Relaxed structures: Si2GeO6

In Si2GeO6, every Ge atom was replaced by Ti or Sn. Each began in the structure of Si2GeO6, and the atoms and the lattice relaxed within its symmetry.

TiSi2O6 (C2), held on the lattice of Si2GeO6, relaxed in PBE (VASP) (doubtful):
{"group": "C2", "cell": {"a": 8.808, "b": 5.005, "c": 5.576, "beta": 90.68}, "sites": [["O", "4c", 0.0647, 0.6714, 0.7569], ["O", "4c", 0.1496, 0.252, 0.1222], ["O", "4c", 0.2149, 0.077, 0.5616], ["Si", "4c", 0.2279, 0.7695, 0.6557], ["Ti", "2a", 0, 0.46, 0]]}
